Relaxed structures from a DFT study of interstitial Zn in WSe2 (P63/mmc)

They can include metastable forms and reference structures, such as a clean host or a free molecule. Learned potentials proposed many of the starting structures, and made any amorphous part.

A periodic cell (Se36W18Zn, charge +2), relaxed in DD-RSH-CAM:
55
Lattice="9.9001 0 0 4.95 8.5737 0 0 0 13.1509" pbc="T T T"
Zn 14.84 8.567 -0.001
Se 1.651 0.959 1.723
Se 4.952 0.96 1.677
Se 8.252 0.965 1.72
Se 3.302 3.816 1.677
Se 6.603 3.817 1.676
Se 9.902 3.819 1.685
Se 4.956 6.67 1.721
Se 8.254 6.674 1.684
Se 11.553 6.675 1.684
W 3.316 1.916 3.338
W 6.577 1.913 3.34
W 4.944 4.742 3.34
W 8.244 4.763 3.338
W 11.552 4.763 3.337
W 9.898 7.627 3.335
W 9.896 1.921 3.363
W 6.61 7.614 3.362
W 13.186 7.616 3.359
Se 1.664 0.964 4.999
Se 4.952 0.962 4.999
Se 8.24 0.964 5
Se 3.305 3.813 4.999
Se 6.599 3.814 4.999
Se 9.903 3.828 5
Se 4.951 6.66 5
Se 8.264 6.669 5
Se 11.545 6.67 4.998
Se 3.306 1.904 8.147
Se 6.586 1.905 8.144
Se 9.899 1.914 8.144
Se 4.947 4.747 8.144
Se 8.251 4.76 8.146
Se 11.544 4.76 8.145
Se 6.609 7.61 8.144
Se 9.898 7.612 8.145
Se 13.186 7.609 8.146
W 4.952 0.946 9.809
W 1.663 0.957 9.785
W 8.241 0.962 9.781
W 3.298 3.812 9.808
W 6.606 3.811 9.806
W 9.906 3.83 9.805
W 4.955 6.653 9.781
W 8.272 6.661 9.804
W 11.533 6.657 9.806
Se 9.896 1.903 11.425
Se 6.598 7.611 11.426
Se 13.198 7.615 11.418
Se 3.298 1.899 11.46
Se 6.596 1.9 11.46
Se 4.948 4.755 11.46
Se 8.247 4.756 11.468
Se 11.547 4.757 11.467
Se 9.897 7.613 11.467

A periodic cell (Se36W18Zn, charge +1, net moment 1 μB), relaxed in DD-RSH-CAM:
55
Lattice="9.9001 0 0 4.95 8.5737 0 0 0 13.1509" pbc="T T T"
Se 1.669 0.968 1.732
Se 4.954 0.965 1.705
Se 8.239 0.966 1.731
Se 3.31 3.815 1.705
Se 6.595 3.813 1.706
Se 9.901 3.818 1.701
Se 4.951 6.66 1.728
Se 8.252 6.672 1.702
Se 11.549 6.673 1.704
W 3.321 1.919 3.373
W 6.579 1.916 3.375
W 9.899 1.915 3.364
W 4.948 4.745 3.377
W 8.242 4.761 3.353
W 11.552 4.758 3.352
W 6.605 7.619 3.365
W 9.894 7.628 3.352
W 13.19 7.619 3.366
Se 1.659 0.963 5.009
Se 4.954 0.952 5.023
Se 8.249 0.961 5.012
Se 3.3 3.819 5.023
Se 6.603 3.817 5.023
Se 9.902 3.822 5.005
Se 4.953 6.671 5.012
Se 8.257 6.669 5.006
Se 11.543 6.668 5.005
Se 3.306 1.906 8.14
Se 6.592 1.905 8.138
Se 9.897 1.903 8.132
Se 4.948 4.752 8.139
Se 8.246 4.757 8.122
Se 11.549 4.755 8.121
Se 6.601 7.612 8.133
Se 9.896 7.622 8.121
Se 13.191 7.611 8.136
W 4.956 0.946 9.792
W 1.659 0.955 9.778
W 8.245 0.956 9.779
W 3.298 3.816 9.792
W 6.607 3.812 9.791
W 9.902 3.828 9.768
W 4.952 6.659 9.78
W 8.27 6.658 9.77
W 11.528 6.654 9.771
Se 3.301 1.901 11.44
Se 6.598 1.901 11.443
Se 9.9 1.914 11.417
Se 4.949 4.755 11.443
Se 8.255 4.76 11.438
Se 11.54 4.758 11.439
Se 6.612 7.609 11.414
Se 9.895 7.609 11.44
Se 13.181 7.606 11.41
Zn 14.843 8.569 13.149

A periodic cell (Se36W18Zn), relaxed in DD-RSH-CAM:
55
Lattice="9.9001 0 0 4.95 8.5737 0 0 0 13.1509" pbc="T T T"
Zn 14.844 8.57 -0.001
Se 1.685 0.976 1.737
Se 4.955 0.968 1.717
Se 8.225 0.969 1.736
Se 3.316 3.813 1.719
Se 6.587 3.81 1.722
Se 9.899 3.817 1.704
Se 4.947 6.649 1.731
Se 8.249 6.671 1.705
Se 11.547 6.67 1.71
W 3.328 1.923 3.398
W 6.581 1.92 3.401
W 9.901 1.912 3.367
W 4.952 4.748 3.406
W 8.243 4.76 3.361
W 11.553 4.753 3.361
W 6.603 7.624 3.368
W 9.891 7.629 3.362
W 13.193 7.622 3.373
Se 4.954 0.944 5.044
Se 1.654 0.962 5.02
Se 8.255 0.959 5.024
Se 3.296 3.823 5.046
Se 6.606 3.819 5.044
Se 9.9 3.818 5.012
Se 4.953 6.68 5.026
Se 8.252 6.668 5.014
Se 11.541 6.665 5.012
Se 3.309 1.909 8.132
Se 6.597 1.906 8.13
Se 9.896 1.894 8.118
Se 4.95 4.756 8.133
Se 8.244 4.755 8.101
Se 11.553 4.751 8.098
Se 6.594 7.614 8.12
Se 9.895 7.63 8.1
Se 13.195 7.612 8.124
W 9.898 3.825 9.739
W 8.269 6.654 9.744
W 11.521 6.651 9.745
W 4.959 0.945 9.782
W 1.657 0.952 9.771
W 8.247 0.95 9.776
W 3.296 3.821 9.784
W 6.607 3.813 9.783
W 4.949 6.662 9.777
Se 3.303 1.904 11.433
Se 6.601 1.903 11.439
Se 9.904 1.924 11.413
Se 4.95 4.757 11.441
Se 8.262 4.764 11.423
Se 11.533 4.76 11.425
Se 6.625 7.606 11.408
Se 9.895 7.606 11.427
Se 13.165 7.598 11.406
